Relaxed structures: PbGe2Se2Te

In PbGe2Se2Te, a fraction x of the Pb atoms was replaced by Hg. Every composition used one cell of 12 atoms with 2 of these sites, and the atoms and the lattice relaxed.

PbGe2Se2Te (Cm), relaxed in PBEsol (VASP):
{"group": "Cm", "cell": {"a": 7.253, "b": 4.121, "c": 10.225, "beta": 90.92}, "sites": [["Ge", "2a", 0.1517, 0.5, 0.6449], ["Ge", "2a", 0.4793, 0.5, 0.3492], ["Pb", "2a", 0.3289, 0, 0.0197], ["Se", "2a", 0.181, 0.5, 0.1921], ["Se", "2a", 0.3475, 0, 0.4892], ["Te", "2a", 0.0115, 0, 0.8049]]}

HgGe2Se2Te (Cm), relaxed in PBEsol (VASP):
{"group": "Cm", "cell": {"a": 7.074, "b": 4.027, "c": 10.047, "beta": 95.74}, "sites": [["Ge", "2a", 0.0151, 0, 0.6603], ["Ge", "2a", 0.1557, 0.5, 0.3498], ["Hg", "2a", 0.3829, 0, 0.9743], ["Se", "2a", 0.1844, 0.5, 0.8161], ["Se", "2a", 0.3119, 0, 0.5127], ["Te", "2a", 0.4499, 0.5, 0.1867]]}
